Computed properties of Cd2LaPtAl3Ge2 (Amm2)

Cd2LaPtAl3Ge2 was derived from Mg2LaPtAl3Ge2 (Amm2) by replacing Mg by Cd.

Method
Structure relaxed by r2SCAN in our DFT code. Relaxed separately: PBEsol (our DFT code).

Computing times, on virtual CPUs of a shared AMD EPYC server
Method | k-points | One run
r2SCAN (our DFT code) | 7×5×5 | 82 s on 1 CPU
PBEsol (our DFT code) | 7×5×5 | 49 s on 1 CPU
MS2 (GPAW) | 7×5×5 | not given
HSE06 (our DFT code) | 7×5×5 | 3.3 min on 4 CPUs
sX-LDA (VASP) | 8×6×6 | not given
One run is the wall time to compute the 9-atom cell from scratch, at fixed geometry with those k-points, plus any analysis of its bands, orbitals and charges, which differs between methods. sX-LDA (VASP) takes its exact exchange from every second k-point along each axis.

The resistivity is only the part that phonons cause in a perfect, ordered crystal, by the Boltzmann equation with harmonic phonons and no thermal expansion. In tests, half of 74 compounds measured 1.1 to 2 times r2SCAN's value, or 1.2 to 2.1 times PBEsol's, in part from their defects. A quarter measured more, carbides often several times as much, and a few about a third less than was computed. Spin-orbit coupling is left out, and can matter with Pt: in tests with Ta, W, Re, Ir and Pt, leaving it out put the resistivity 4 to 36% low. The mean over directions is the inverse of the mean conductivity, and is near a polycrystal's value.

Structure
{"space_group": "Amm2 (No. 38)", "abc_angstrom": [4.219, 12.1, 6.969], "angles": [90, 90, 90], "sites": [["Cd", "4d", 0, 0.2047, 0.3761], ["Al", "2b", 0.5, 0, 0.3444], ["Al", "4e", 0.5, 0.3827, 0.1835], ["Ge", "4e", 0.5, 0.1777, 0.063], ["La", "2a", 0, 0, 0.0005], ["Pt", "2a", 0, 0, 0.5569]]}

Properties
Method | Formation energy (eV/atom) | Volume per atom (Å³) | Resistivity from phonons at 300 K (mean over directions), in μΩ cm | Bulk modulus (GPa)
r2SCAN | −0.469 | 19.77 | 37.1 | n/a
PBEsol | −0.460 | 19.28 | 34.9 | 88

It has no band gap in r2SCAN. It has none in HSE06 or sX-LDA either. VdW-DF2 in the program VASP disagrees on the volume per atom, giving 22.34 Å³.

Stability
At 0 K, r2SCAN finds no imaginary vibration in a supercell of 108 atoms.